Relaxed structures: GaAlPAs

Biaxial strain was applied to GaAlPAs in the (0001) plane. Positive strain is tensile. Indices refer to the conventional cell of the ordered crystal (P3m1). The atoms and the rest of the lattice relaxed, so that the only stress is the imposed one.

GaAlPAs (P3m1), relaxed in PBEsol (VASP):
{"group": "P3m1", "cell": {"a": 3.923, "c": 6.455}, "sites": [["Al", "1a", 0, 0, 0.0089], ["As", "1a", 0, 0, 0.6267], ["Ga", "1c", "2/3", "1/3", 0.4915], ["P", "1c", "2/3", "1/3", 0.1249]]}

GaAlPAs (P3m1), relaxed in BEEF-vdW (VASP):
{"group": "P3m1", "cell": {"a": 3.971, "c": 6.548}, "sites": [["Al", "1a", 0, 0, 0.0095], ["As", "1a", 0, 0, 0.6283], ["Ga", "1c", "2/3", "1/3", 0.4908], ["P", "1c", "2/3", "1/3", 0.1234]]}

GaAlPAs (P3m1), relaxed in PBEsol+D3(BJ) (GPAW):
{"group": "P3m1", "cell": {"a": 3.902, "c": 6.424}, "sites": [["Al", "1a", 0, 0, 0.0089], ["As", "1a", 0, 0, 0.6281], ["Ga", "1c", "2/3", "1/3", 0.4918], ["P", "1c", "2/3", "1/3", 0.1231]]}

GaAlPAs (P3m1), relaxed in MS2 (GPAW):
{"group": "P3m1", "cell": {"a": 3.934, "c": 6.482}, "sites": [["Al", "1a", 0, 0, 0.0088], ["As", "1a", 0, 0, 0.6278], ["Ga", "1c", "2/3", "1/3", 0.4922], ["P", "1c", "2/3", "1/3", 0.1231]]}

GaAlPAs (P3m1), relaxed in WC (SIESTA):
{"group": "P3m1", "cell": {"a": 3.944, "c": 6.49}, "sites": [["Al", "1a", 0, 0, 0.009], ["As", "1a", 0, 0, 0.6274], ["Ga", "1c", "2/3", "1/3", 0.4915], ["P", "1c", "2/3", "1/3", 0.124]]}

GaAlPAs (P3m1), -1.5% biaxial strain in the (0001) plane, relaxed in PBEsol (VASP):
{"group": "P3m1", "cell": {"a": 3.863, "c": 6.502}, "sites": [["Al", "1a", 0, 0, 0.0071], ["As", "1a", 0, 0, 0.6282], ["Ga", "1c", "2/3", "1/3", 0.4898], ["P", "1c", "2/3", "1/3", 0.1269]]}

GaAlPAs (P3m1), -1.5% biaxial strain in the (0001) plane, relaxed in BEEF-vdW (VASP):
{"group": "P3m1", "cell": {"a": 3.911, "c": 6.587}, "sites": [["Al", "1a", 0, 0, 0.008], ["As", "1a", 0, 0, 0.6297], ["Ga", "1c", "2/3", "1/3", 0.4893], ["P", "1c", "2/3", "1/3", 0.1249]]}

GaAlPAs (P3m1), -1.5% biaxial strain in the (0001) plane, relaxed in PBEsol+D3(BJ) (GPAW):
{"group": "P3m1", "cell": {"a": 3.843, "c": 6.475}, "sites": [["Al", "1a", 0, 0, 0.0069], ["As", "1a", 0, 0, 0.63], ["Ga", "1c", "2/3", "1/3", 0.4899], ["P", "1c", "2/3", "1/3", 0.1252]]}

GaAlPAs (P3m1), -1.5% biaxial strain in the (0001) plane, relaxed in MS2 (GPAW):
{"group": "P3m1", "cell": {"a": 3.874, "c": 6.528}, "sites": [["Al", "1a", 0, 0, 0.007], ["As", "1a", 0, 0, 0.6295], ["Ga", "1c", "2/3", "1/3", 0.4906], ["P", "1c", "2/3", "1/3", 0.1249]]}

GaAlPAs (P3m1), -1.5% biaxial strain in the (0001) plane, relaxed in WC (SIESTA):
{"group": "P3m1", "cell": {"a": 3.884, "c": 6.535}, "sites": [["Al", "1a", 0, 0, 0.0072], ["As", "1a", 0, 0, 0.629], ["Ga", "1c", "2/3", "1/3", 0.4899], ["P", "1c", "2/3", "1/3", 0.1259]]}

GaAlPAs (P3m1), +1.5% biaxial strain in the (0001) plane, relaxed in PBEsol (VASP):
{"group": "P3m1", "cell": {"a": 3.981, "c": 6.414}, "sites": [["Al", "1a", 0, 0, 0.0106], ["As", "1a", 0, 0, 0.6253], ["Ga", "1c", "2/3", "1/3", 0.493], ["P", "1c", "2/3", "1/3", 0.1231]]}

GaAlPAs (P3m1), +1.5% biaxial strain in the (0001) plane, relaxed in BEEF-vdW (VASP):
{"group": "P3m1", "cell": {"a": 4.03, "c": 6.512}, "sites": [["Al", "1a", 0, 0, 0.0108], ["As", "1a", 0, 0, 0.627], ["Ga", "1c", "2/3", "1/3", 0.4922], ["P", "1c", "2/3", "1/3", 0.1219]]}

GaAlPAs (P3m1), +1.5% biaxial strain in the (0001) plane, relaxed in PBEsol+D3(BJ) (GPAW):
{"group": "P3m1", "cell": {"a": 3.96, "c": 6.378}, "sites": [["Al", "1a", 0, 0, 0.0108], ["As", "1a", 0, 0, 0.6265], ["Ga", "1c", "2/3", "1/3", 0.4935], ["P", "1c", "2/3", "1/3", 0.1212]]}

GaAlPAs (P3m1), +1.5% biaxial strain in the (0001) plane, relaxed in MS2 (GPAW):
{"group": "P3m1", "cell": {"a": 3.992, "c": 6.441}, "sites": [["Al", "1a", 0, 0, 0.0103], ["As", "1a", 0, 0, 0.6263], ["Ga", "1c", "2/3", "1/3", 0.4938], ["P", "1c", "2/3", "1/3", 0.1216]]}

GaAlPAs (P3m1), +1.5% biaxial strain in the (0001) plane, relaxed in WC (SIESTA):
{"group": "P3m1", "cell": {"a": 4.003, "c": 6.448}, "sites": [["Al", "1a", 0, 0, 0.0107], ["As", "1a", 0, 0, 0.626], ["Ga", "1c", "2/3", "1/3", 0.493], ["P", "1c", "2/3", "1/3", 0.1223]]}

GaAlPAs (P3m1), +3% biaxial strain in the (0001) plane, relaxed in PBEsol (VASP):
{"group": "P3m1", "cell": {"a": 4.039, "c": 6.375}, "sites": [["Al", "1a", 0, 0, 0.0121], ["As", "1a", 0, 0, 0.624], ["Ga", "1c", "2/3", "1/3", 0.4944], ["P", "1c", "2/3", "1/3", 0.1215]]}

GaAlPAs (P3m1), +3% biaxial strain in the (0001) plane, relaxed in BEEF-vdW (VASP):
{"group": "P3m1", "cell": {"a": 4.09, "c": 6.479}, "sites": [["Al", "1a", 0, 0, 0.0119], ["As", "1a", 0, 0, 0.6259], ["Ga", "1c", "2/3", "1/3", 0.4936], ["P", "1c", "2/3", "1/3", 0.1207]]}

GaAlPAs (P3m1), +3% biaxial strain in the (0001) plane, relaxed in PBEsol+D3(BJ) (GPAW):
{"group": "P3m1", "cell": {"a": 4.018, "c": 6.334}, "sites": [["Al", "1a", 0, 0, 0.0125], ["As", "1a", 0, 0, 0.6249], ["Ga", "1c", "2/3", "1/3", 0.4951], ["P", "1c", "2/3", "1/3", 0.1195]]}

GaAlPAs (P3m1), +3% biaxial strain in the (0001) plane, relaxed in MS2 (GPAW):
{"group": "P3m1", "cell": {"a": 4.051, "c": 6.402}, "sites": [["Al", "1a", 0, 0, 0.0116], ["As", "1a", 0, 0, 0.6249], ["Ga", "1c", "2/3", "1/3", 0.4952], ["P", "1c", "2/3", "1/3", 0.1203]]}

GaAlPAs (P3m1), +3% biaxial strain in the (0001) plane, relaxed in WC (SIESTA):
{"group": "P3m1", "cell": {"a": 4.062, "c": 6.408}, "sites": [["Al", "1a", 0, 0, 0.0122], ["As", "1a", 0, 0, 0.6247], ["Ga", "1c", "2/3", "1/3", 0.4945], ["P", "1c", "2/3", "1/3", 0.1207]]}

GaAlPAs (P3m1), +3% biaxial strain in the (0001) plane, other dimensions held, relaxed in PBEsol (VASP):
{"group": "P3m1", "cell": {"a": 4.039, "c": 6.456}, "sites": [["Al", "1a", 0, 0, 0.0109], ["As", "1a", 0, 0, 0.6247], ["Ga", "1c", "2/3", "1/3", 0.4936], ["P", "1c", "2/3", "1/3", 0.1228]]}

GaAlPAs (P3m1), +3% biaxial strain in the (0001) plane, other dimensions held, relaxed in BEEF-vdW (VASP):
{"group": "P3m1", "cell": {"a": 4.09, "c": 6.547}, "sites": [["Al", "1a", 0, 0, 0.0112], ["As", "1a", 0, 0, 0.6264], ["Ga", "1c", "2/3", "1/3", 0.4929], ["P", "1c", "2/3", "1/3", 0.1215]]}

GaAlPAs (P3m1), +3% biaxial strain in the (0001) plane, other dimensions held, relaxed in PBEsol+D3(BJ) (GPAW):
{"group": "P3m1", "cell": {"a": 4.018, "c": 6.426}, "sites": [["Al", "1a", 0, 0, 0.0111], ["As", "1a", 0, 0, 0.6258], ["Ga", "1c", "2/3", "1/3", 0.4941], ["P", "1c", "2/3", "1/3", 0.1211]]}

GaAlPAs (P3m1), +3% biaxial strain in the (0001) plane, other dimensions held, relaxed in MS2 (GPAW):
{"group": "P3m1", "cell": {"a": 4.051, "c": 6.485}, "sites": [["Al", "1a", 0, 0, 0.0105], ["As", "1a", 0, 0, 0.6256], ["Ga", "1c", "2/3", "1/3", 0.4944], ["P", "1c", "2/3", "1/3", 0.1215]]}

GaAlPAs (P3m1), +3% biaxial strain in the (0001) plane, other dimensions held, relaxed in WC (SIESTA):
{"group": "P3m1", "cell": {"a": 4.062, "c": 6.49}, "sites": [["Al", "1a", 0, 0, 0.011], ["As", "1a", 0, 0, 0.6254], ["Ga", "1c", "2/3", "1/3", 0.4937], ["P", "1c", "2/3", "1/3", 0.1219]]}
